Relaxed structures: WMoO6

In WMoO6, every W atom was replaced by Se or Te. Each began in the structure of WMoO6, and the atoms and the lattice relaxed within its symmetry.

TeMoO6 (P4/mmm), unstable to distortion according to a learned potential, relaxed in PBE (GPAW):
{"group": "P4/mmm", "cell": {"a": 3.806, "c": 7.607}, "sites": [["Mo", "1a", 0, 0, 0], ["O", "2e", 0, 0.5, 0.5], ["O", "2f", 0, 0.5, 0], ["O", "2g", 0, 0, 0.2492], ["Te", "1b", 0, 0, 0.5]]}

SeMoO6 (P4/mmm), held on the lattice of WMoO6, relaxed in PBE (GPAW):
{"group": "P4/mmm", "cell": {"a": 3.821, "c": 7.642}, "sites": [["Mo", "1a", 0, 0, 0], ["O", "2e", 0, 0.5, 0.5], ["O", "2f", 0, 0.5, 0], ["O", "2g", 0, 0, 0.2496], ["Se", "1b", 0, 0, 0.5]]}
